Relaxed structures: Sr3Ga2SnGe

In Sr3Ga2SnGe, every Ge atom was replaced by Si or Pb. Each began in the structure of Sr3Ga2SnGe, and the atoms and the lattice relaxed within its symmetry.

Sr3Ga2SnGe (Imm2), relaxed in MS-PBEl (VASP):
{"group": "Imm2", "cell": {"a": 4.363, "b": 4.903, "c": 19.597}, "sites": [["Ga", "2b", 0, 0.5, 0.759], ["Ga", "2b", 0, 0.5, 0.8835], ["Ge", "2a", 0, 0, 0.4574], ["Sn", "2a", 0, 0, 0.1792], ["Sr", "2a", 0, 0, 0.635], ["Sr", "2a", 0, 0, 0.9983], ["Sr", "2b", 0, 0.5, 0.3217]]}

Sr3Ga2SnGe (Imm2), relaxed in LDA (SIESTA):
{"group": "Imm2", "cell": {"a": 4.27, "b": 4.711, "c": 19.03}, "sites": [["Ga", "2b", 0, 0.5, 0.7591], ["Ga", "2b", 0, 0.5, 0.8851], ["Ge", "2a", 0, 0, 0.4593], ["Sn", "2a", 0, 0, 0.1775], ["Sr", "2a", 0, 0, 0.633], ["Sr", "2a", 0, 0, 0.9988], ["Sr", "2b", 0, 0.5, 0.3213]]}

Sr3Ga2SnSi (Imm2), relaxed in PBEsol (our DFT code):
{"group": "Imm2", "cell": {"a": 4.282, "b": 4.775, "c": 19.199}, "sites": [["Ga", "2b", 0, 0.5, 0.7599], ["Ga", "2b", 0, 0.5, 0.8862], ["Si", "2a", 0, 0, 0.4564], ["Sn", "2a", 0, 0, 0.1785], ["Sr", "2a", 0, 0, 0.6324], ["Sr", "2a", 0, 0, 0.9988], ["Sr", "2b", 0, 0.5, 0.3219]]}

Sr3Ga2SnSi (Imm2), relaxed in r2SCAN+SOC (our DFT code):
{"group": "Imm2", "cell": {"a": 4.313, "b": 4.863, "c": 19.317}, "sites": [["Ga", "2b", 0, 0.5, 0.7601], ["Ga", "2b", 0, 0.5, 0.8858], ["Si", "2a", 0, 0, 0.4559], ["Sn", "2a", 0, 0, 0.179], ["Sr", "2a", 0, 0, 0.6334], ["Sr", "2a", 0, 0, 0.9982], ["Sr", "2b", 0, 0.5, 0.3216]]}

Sr3Ga2SnSi (Imm2), relaxed in HSE06 (our DFT code):
{"group": "Imm2", "cell": {"a": 4.316, "b": 4.875, "c": 19.375}, "sites": [["Ga", "2b", 0, 0.5, 0.7598], ["Ga", "2b", 0, 0.5, 0.886], ["Si", "2a", 0, 0, 0.4561], ["Sn", "2a", 0, 0, 0.179], ["Sr", "2a", 0, 0, 0.633], ["Sr", "2a", 0, 0, 0.9985], ["Sr", "2b", 0, 0.5, 0.3216]]}

Sr3Ga2SnPb (Imm2), relaxed in PBEsol (our DFT code):
{"group": "Imm2", "cell": {"a": 4.47, "b": 4.861, "c": 19.624}, "sites": [["Ga", "2b", 0, 0.5, 0.7566], ["Ga", "2b", 0, 0.5, 0.8795], ["Pb", "2a", 0, 0, 0.4619], ["Sn", "2a", 0, 0, 0.1783], ["Sr", "2a", 0, 0, 0.0003], ["Sr", "2a", 0, 0, 0.6391], ["Sr", "2b", 0, 0.5, 0.3184]]}

Sr3Ga2SnPb (Imm2), relaxed in r2SCAN+SOC (our DFT code):
{"group": "Imm2", "cell": {"a": 4.498, "b": 4.941, "c": 19.723}, "sites": [["Ga", "2b", 0, 0.5, 0.757], ["Ga", "2b", 0, 0.5, 0.8793], ["Pb", "2a", 0, 0, 0.4618], ["Sn", "2a", 0, 0, 0.1787], ["Sr", "2a", 0, 0, 0.6395], ["Sr", "2a", 0, 0, 0.9993], ["Sr", "2b", 0, 0.5, 0.3186]]}

Sr3Ga2SnPb (Imm2), relaxed in MS-PBEl (VASP):
{"group": "Imm2", "cell": {"a": 4.533, "b": 4.978, "c": 20.003}, "sites": [["Ga", "2b", 0, 0.5, 0.7578], ["Ga", "2b", 0, 0.5, 0.8799], ["Pb", "2a", 0, 0, 0.4606], ["Sn", "2a", 0, 0, 0.1794], ["Sr", "2a", 0, 0, 0.6392], ["Sr", "2a", 0, 0, 0.9996], ["Sr", "2b", 0, 0.5, 0.3177]]}

Sr3Ga2SnPb (Imm2), relaxed in HSE06 (our DFT code):
{"group": "Imm2", "cell": {"a": 4.505, "b": 4.966, "c": 19.808}, "sites": [["Ga", "2b", 0, 0.5, 0.7568], ["Ga", "2b", 0, 0.5, 0.8795], ["Pb", "2a", 0, 0, 0.4612], ["Sn", "2a", 0, 0, 0.1789], ["Sr", "2a", 0, 0, 0], ["Sr", "2a", 0, 0, 0.6393], ["Sr", "2b", 0, 0.5, 0.3184]]}

Sr3Ga2SnPb (Imm2), relaxed in LDA (SIESTA):
{"group": "Imm2", "cell": {"a": 4.426, "b": 4.786, "c": 19.389}, "sites": [["Ga", "2b", 0, 0.5, 0.7564], ["Ga", "2b", 0, 0.5, 0.8796], ["Pb", "2a", 0, 0, 0.4629], ["Sn", "2a", 0, 0, 0.1774], ["Sr", "2a", 0, 0, 0.0004], ["Sr", "2a", 0, 0, 0.6388], ["Sr", "2b", 0, 0.5, 0.3185]]}

Sr3Ga2SnPb (Imm2), held on the lattice of Sr3Ga2SnGe, relaxed in r2SCAN (our DFT code):
{"group": "Imm2", "cell": {"a": 4.342, "b": 4.867, "c": 19.361}, "sites": [["Ga", "2b", 0, 0.5, 0.7568], ["Ga", "2b", 0, 0.5, 0.8794], ["Pb", "2a", 0, 0, 0.4628], ["Sn", "2a", 0, 0, 0.1775], ["Sr", "2a", 0, 0, 0.0006], ["Sr", "2a", 0, 0, 0.6384], ["Sr", "2b", 0, 0.5, 0.3186]]}

Sr3Ga2SnPb (Imm2), held on the lattice of Sr3Ga2SnGe, relaxed in PBEsol (our DFT code):
{"group": "Imm2", "cell": {"a": 4.311, "b": 4.783, "c": 19.244}, "sites": [["Ga", "2b", 0, 0.5, 0.7565], ["Ga", "2b", 0, 0.5, 0.8797], ["Pb", "2a", 0, 0, 0.4634], ["Sn", "2a", 0, 0, 0.1768], ["Sr", "2a", 0, 0, 0.0013], ["Sr", "2a", 0, 0, 0.6379], ["Sr", "2b", 0, 0.5, 0.3184]]}

Sr3Ga2SnPb (Imm2), held on the lattice of Sr3Ga2SnGe, relaxed in r2SCAN+SOC (our DFT code):
{"group": "Imm2", "cell": {"a": 4.341, "b": 4.868, "c": 19.352}, "sites": [["Ga", "2b", 0, 0.5, 0.7568], ["Ga", "2b", 0, 0.5, 0.8795], ["Pb", "2a", 0, 0, 0.4631], ["Sn", "2a", 0, 0, 0.1774], ["Sr", "2a", 0, 0, 0.0004], ["Sr", "2a", 0, 0, 0.6383], ["Sr", "2b", 0, 0.5, 0.3186]]}

Sr3Ga2SnPb (Imm2), held on the lattice of Sr3Ga2SnGe, relaxed in HSE06 (our DFT code):
{"group": "Imm2", "cell": {"a": 4.347, "b": 4.884, "c": 19.428}, "sites": [["Ga", "2b", 0, 0.5, 0.7566], ["Ga", "2b", 0, 0.5, 0.8797], ["Pb", "2a", 0, 0, 0.4626], ["Sn", "2a", 0, 0, 0.1775], ["Sr", "2a", 0, 0, 0.001], ["Sr", "2a", 0, 0, 0.6381], ["Sr", "2b", 0, 0.5, 0.3185]]}
